ZnCdGeO3 (P4mm)

ZnCdGeO3 was modelled from MgCdSnO3 (P4mm; itself made from SnO by substitution) by replacing Mg by Zn, then replacing Sn by Ge.

Structure relaxed by r2SCAN+rVV10 in the program VASP. Relaxed separately: rev-vdW-DF2 (VASP).

Computing times, on virtual CPUs of a shared Intel Xeon server
Method | k-points | One run
r2SCAN+rVV10 (VASP) | 8×8×3 | 4.3 min on 8 CPUs
rev-vdW-DF2 (VASP) | 8×8×3 | 2.1 min on 6 CPUs
HSE06 (VASP) | 4×4×2 | 7.2 min on 16 CPUs
One run is the wall time to compute the 12-atom cell from scratch, at fixed geometry with those k-points, plus any analysis of its bands, orbitals and charges, which differs between methods.

A machine-learned potential finds that this structure, once disturbed, distorts and gains at least 239 meV per atom. The density of states is a broadened average over interpolated bands, and can be 20% or more from the value at the Fermi level itself.

Formation energy (eV/atom): r2SCAN+rVV10 gives −0.986, rev-vdW-DF2 gives −0.972
Volume per atom (Å³): r2SCAN+rVV10 gives 14.08, rev-vdW-DF2 gives 14.66
Density of states within 0.4 eV of E_F (states/eV per atom): r2SCAN+rVV10 gives 0.12, rev-vdW-DF2 gives 0.19

It has no band gap in r2SCAN+rVV10, and the states at the Fermi level are mainly O p.

The crystal is tetragonal (P4mm). Its primitive cell in POSCAR format:
ZnCdGeO3
1.0
3.9392 0 0
0 3.9392 0
0 0 10.8875
O Zn Cd Ge
6 2 2 2
Direct
0.5 0 0.0095
0 0.5 0.0095
0.5 0 0.3462
0 0.5 0.3462
0.5 0 0.6461
0 0.5 0.6461
0 0 0.0421
0.5 0.5 0.5986
0 0 0.4315
0.5 0.5 0.9284
0.5 0.5 0.2646
0 0 0.7312